Relaxed structures: TaMoSe4

Sheets with different numbers of (100) layers were taken from layered TaMoSe4, stacked as in the bulk. Indices refer to the conventional cell of the ordered crystal (Cm). On the hexagonal axes of the simpler crystal in which Mo and Ta aren't told apart, (100) is of the type {0001}. Each sheet stands free in vacuum, and its atoms and in-plane lattice relaxed.

A sheet of TaMoSe4 (Cm), 4 layers, relaxed in PBE+D3(BJ) (VASP):
24
Lattice="5.824 0 0 0 3.3553 0 0 0 34.9776" pbc="T T F"
Se 3.93 0 6.444
Se 0.965 1.678 6.467
Mo 0.024 0 8.15
Ta 2.935 1.678 8.134
Se 3.921 0 9.816
Se 0.977 1.678 9.807
Se 5.823 0 12.706
Se 2.959 1.678 12.701
Ta 1.952 0 14.375
Mo 4.888 1.678 14.378
Se 0.003 0 16.05
Se 2.956 1.678 16.051
Se 1.987 0 18.928
Se 4.855 1.678 18.935
Mo 3.915 0 20.601
Ta 0.985 1.678 20.601
Se 1.987 0 22.282
Se 4.856 1.678 22.274
Se 3.886 0 25.152
Se 1.015 1.678 25.17
Ta 5.819 0 26.836
Mo 2.962 1.678 26.824
Se 3.877 0 28.524
Se 1.023 1.678 28.516
